Computed properties of Se2F (P1)

The starting structure is a calculated one from the Alexandria database (agm002063433).

How was it computed?
The geometry is from r2SCAN+D3(BJ) (our DFT code, 500 eV cutoff). Values from rVV10 (our DFT code) follow a separate relaxation.

Computing times, on virtual CPUs of a shared AMD EPYC server
Method | k-points | One run
r2SCAN+D3(BJ) (our DFT code) | 6×5×4 | 72 s on 1 CPU
r2SCAN+D3(BJ) (VASP) | 6×5×4 | not given
rVV10 (our DFT code) | 6×5×4 | 52 s on 1 CPU
r2SCAN+D4 (VASP) | 6×5×4 | not given
TASK (VASP) | 6×5×4 | not given
HISS (our DFT code) | 3×3×3 | 62 s on 1 CPU
HSE06+D3(BJ) (VASP) | 3×3×3 | not given
One run is the wall time to compute the 6-atom cell from scratch, at fixed geometry with those k-points, plus any analysis of its bands, orbitals and charges, which differs between methods.

Where are the atoms?
The crystal is triclinic (P1). Its primitive cell in extended XYZ format, in Å:
6
Lattice="4.7499 -0.2448 0.1194 -1.9423 5.2743 -0.1268 -0.7189 -2.8156 5.4895" pbc="T T T"
F -0.372 0.533 4.328
F -1.97 3.343 2.343
Se 2.059 2.162 5.356
Se -1.109 2.022 3.387
Se 1.272 1.582 0.808
Se 2.514 0.109 2.251

What does the calculation predict?
Property | Method and value
Formation energy (eV/atom) | r2SCAN+D3(BJ) gives −0.656, rVV10 gives −0.655
Bulk modulus (GPa) | rVV10 gives 21
Shear modulus (GPa) | rVV10 gives 9

What is known of its stability?
At 0 K, rVV10 finds no imaginary vibration at the zone centre.